Relaxed structures: SnGe2Si2

One point defect at a time was put into SnGe2Si2: Si vacancy (next to 3 Ge and 1 Si); Si-on-Ge antisite (next to 3 Si and 1 Sn). The perfect cell has 30 atoms. Its lattice was held, and the atoms relaxed.

SnGe2Si2 (Cm), relaxed in PBEsol (GPAW):
{"group": "Cm", "cell": {"a": 13.451, "b": 4.063, "c": 9.96, "beta": 119.31}, "sites": [["Ge", "2a", 0.005, 0, 0.7656], ["Ge", "2a", 0.1086, 0.5, 0.9078], ["Ge", "2a", 0.3997, 0, 0.0826], ["Ge", "2a", 0.4978, 0.5, 0.5151], ["Si", "2a", 0.0972, 0.5, 0.1434], ["Si", "2a", 0.1827, 0, 0.2794], ["Si", "2a", 0.3019, 0.5, 0.9457], ["Si", "2a", 0.3106, 0.5, 0.7157], ["Sn", "2a", 0.2038, 0, 0.5522], ["Sn", "2a", 0.3927, 0, 0.3425]]}

A neutral Si vacancy (next to 3 Ge and 1 Si) in SnGe2Si2 (Cm), 30-atom cell, relaxed in PBEsol (GPAW):
29
Lattice="-6.7257 -6.0942 -0.0062 -6.7257 6.0942 -0.0062 4.8834 0 -8.6808" pbc="T T T"
Ge -3.54 -4.1 -8.088
Ge -3.514 0 -8.07
Ge -3.54 4.1 -8.088
Si -1.107 0 -7.553
Si -1.188 -4.031 -7.484
Si -1.188 4.031 -7.484
Si -0.705 -1.998 -6.283
Si -7.501 0 -6.319
Si -0.705 1.998 -6.283
Sn -4.882 -4.129 -5.784
Sn -4.954 0 -5.802
Sn -4.882 4.129 -5.784
Ge -4.279 -2.034 -4.308
Ge -4.279 2.034 -4.308
Ge 2.23 0 -4.085
Sn -1.695 -1.6 -3.85
Sn -8.555 0 -3.922
Sn -1.695 1.6 -3.85
Si -7.852 -2.179 -2.581
Si -7.852 2.179 -2.581
Ge -5.463 -2.047 -2.142
Ge -5.463 2.047 -2.142
Ge 0.807 0 -1.967
Ge -4.657 0 -0.957
Ge -4.798 -4.088 -0.879
Ge -4.798 4.088 -0.879
Si -2.119 0 -0.788
Si -9.078 -2.042 -0.57
Si -9.078 2.042 -0.57

A neutral Si-on-Ge antisite (next to 3 Si and 1 Sn) in SnGe2Si2 (Cm), 30-atom cell, relaxed in PBEsol (GPAW):
30
Lattice="-6.7257 -6.0942 -0.0062 -6.7257 6.0942 -0.0062 4.8834 0 -8.6808" pbc="T T T"
Ge -3.596 -4.056 -7.97
Si -3.593 0 -7.976
Ge -3.596 4.056 -7.97
Si -1.235 -4.062 -7.441
Si -1.275 0 -7.449
Si -1.235 4.062 -7.441
Si -0.759 -2.028 -6.26
Si -7.462 0 -6.271
Si -0.759 2.028 -6.26
Sn -4.965 -4.07 -5.717
Sn -4.936 0 -5.748
Sn -4.965 4.07 -5.717
Ge -4.392 -2.03 -4.227
Ge 2.347 0 -4.205
Ge -4.392 2.03 -4.227
Sn -1.804 -2.038 -3.886
Sn -8.509 0 -3.898
Sn -1.804 2.038 -3.886
Si -7.88 -2.028 -2.466
Si -1.166 0 -2.472
Si -7.88 2.028 -2.466
Ge -5.506 -2.032 -2.044
Ge -12.243 0 -2.047
Ge -5.506 2.032 -2.044
Ge -4.808 -4.067 -0.804
Ge -4.823 0 -0.8
Ge -4.808 4.067 -0.804
Si -9.115 -1.999 -0.46
Si -2.404 0 -0.471
Si -9.115 1.999 -0.46
